Relaxed structures: InGaAlN3

The Al and In atoms of InGaAlN3 were arranged in different patterns on the sites that they share. All patterns used one cell of 24 atoms with 8 of these sites, and the atoms and the lattice relaxed.

InGaAlN3 (Pmm2), Pmm2 order with 60% unlike pairs, relaxed in r2SCAN (VASP):
{"group": "Pmm2", "cell": {"a": 3.257, "b": 3.257, "c": 13.952}, "sites": [["Al", "1d", 0.5, 0.5, 0.502], ["Al", "1d", 0.5, 0.5, 0.8441], ["Ga", "1a", 0, 0, 0.9959], ["Ga", "1d", 0.5, 0.5, 0.1538], ["In", "1a", 0, 0, 0.3307], ["In", "1a", 0, 0, 0.6732], ["N", "1b", 0, 0.5, 0.2319], ["N", "1b", 0, 0.5, 0.5738], ["N", "1b", 0, 0.5, 0.9164], ["N", "1c", 0.5, 0, 0.075], ["N", "1c", 0.5, 0, 0.4303], ["N", "1c", 0.5, 0, 0.7728]]}

InGaAlN3 (Pmm2), Pmm2 order with 60% unlike pairs, relaxed in PBEsol (VASP):
{"group": "Pmm2", "cell": {"a": 3.256, "b": 3.257, "c": 13.914}, "sites": [["Al", "1d", 0.5, 0.5, 0.5018], ["Al", "1d", 0.5, 0.5, 0.8442], ["Ga", "1a", 0, 0, 0.9964], ["Ga", "1d", 0.5, 0.5, 0.1539], ["In", "1a", 0, 0, 0.3303], ["In", "1a", 0, 0, 0.6732], ["N", "1b", 0, 0.5, 0.2317], ["N", "1b", 0, 0.5, 0.574], ["N", "1b", 0, 0.5, 0.9171], ["N", "1c", 0.5, 0, 0.0753], ["N", "1c", 0.5, 0, 0.4296], ["N", "1c", 0.5, 0, 0.7724]]}

InGaAlN3 (Pmm2), Pmm2 order with 20% unlike pairs, relaxed in r2SCAN (VASP):
{"group": "Pmm2", "cell": {"a": 3.261, "b": 3.262, "c": 13.921}, "sites": [["Al", "1a", 0, 0, 0.6692], ["Al", "1d", 0.5, 0.5, 0.5233], ["Ga", "1a", 0, 0, 0.9788], ["Ga", "1d", 0.5, 0.5, 0.8209], ["In", "1a", 0, 0, 0.352], ["In", "1d", 0.5, 0.5, 0.1558], ["N", "1b", 0, 0.5, 0.2539], ["N", "1b", 0, 0.5, 0.5964], ["N", "1b", 0, 0.5, 0.8999], ["N", "1c", 0.5, 0, 0.0569], ["N", "1c", 0.5, 0, 0.4517], ["N", "1c", 0.5, 0, 0.7413]]}

InGaAlN3 (Pmm2), Pmm2 order with 20% unlike pairs, relaxed in PBEsol (VASP):
{"group": "Pmm2", "cell": {"a": 3.26, "b": 3.261, "c": 13.884}, "sites": [["Al", "1b", 0, 0.5, 0.6695], ["Al", "1c", 0.5, 0, 0.5228], ["Ga", "1b", 0, 0.5, 0.9791], ["Ga", "1c", 0.5, 0, 0.8214], ["In", "1b", 0, 0.5, 0.3514], ["In", "1c", 0.5, 0, 0.1557], ["N", "1a", 0, 0, 0.2536], ["N", "1a", 0, 0, 0.5964], ["N", "1a", 0, 0, 0.9003], ["N", "1d", 0.5, 0.5, 0.0569], ["N", "1d", 0.5, 0.5, 0.4508], ["N", "1d", 0.5, 0.5, 0.7422]]}
